Orthorhombic GdCoNi4 from first principles

This crystal was modelled from YCo5 (P6/mmm) by replacing Y by Gd, then replacing 80% of the Co by Ni in an ordered pattern.

The geometry is from PBEsol (VASP, 500 eV cutoff) under symmetry constraints. Single-point runs followed with r2SCAN (VASP). Values from the machine-learned potential PET-OMat-S follow a separate relaxation.

Computing times, on virtual CPUs of a shared server
Method | k-points | One run
PBEsol (VASP) | 8×8×9 | 4 min on 16 CPUs
r2SCAN (VASP) | 8×8×9 | 11 min on 12 CPUs
PET-OMat-S | n/a | under 1 s on 1 CPU
One run is the wall time to compute the 6-atom cell from scratch, at fixed geometry with those k-points, plus any analysis of its bands, orbitals and charges, which differs between methods.

PBEsol: Without U the 4f levels lie too near the Fermi level. r2SCAN: Without U the 4f levels lie too near the Fermi level. The spins were started parallel, and another order may lie lower.

The crystal is orthorhombic (Cmmm). Its primitive cell in extended XYZ format, in Å:
6
Lattice="4.8035 0.0458 0 -2.3621 4.1828 0 0 0 3.906" pbc="T T T"
Ni 0.057 2.786 0
Ni 2.384 1.442 0
Ni 2.402 0.023 1.953
Ni -1.181 2.091 1.953
Co 1.221 2.114 1.953
Gd 0 0 0

Property | PBEsol | PET-OMat-S | r2SCAN
Formation energy (eV/atom) | −0.252 | −0.242 | n/a
Spin moment per atom (μB) | 1.60 | n/a | 1.71
Volume per atom (Å³) | 13.15 | 13.71 | n/a
Bulk modulus (GPa) | n/a | 140 | n/a

It has no band gap in PBEsol, and the states at the Fermi level are mainly Ni d and Co d.

The measured lattice constant a is 4.9245 Å (Tedstone et al., 2019; on samples of about this composition whose sites are disordered), while PBEsol gives 4.804 Å for the parent's cell size. The measured lattice constant c is 3.9704 Å (Tedstone et al., 2019; on samples of about this composition whose sites are disordered), while PBEsol gives 3.906 Å for the parent's cell size.

At 0 K, PET-OMat-S finds no imaginary vibration in a supercell of 48 atoms. Its PBEsol energy of mixing from GdCo5 and GdNi5 in the P6/mmm structure is +12 meV/atom.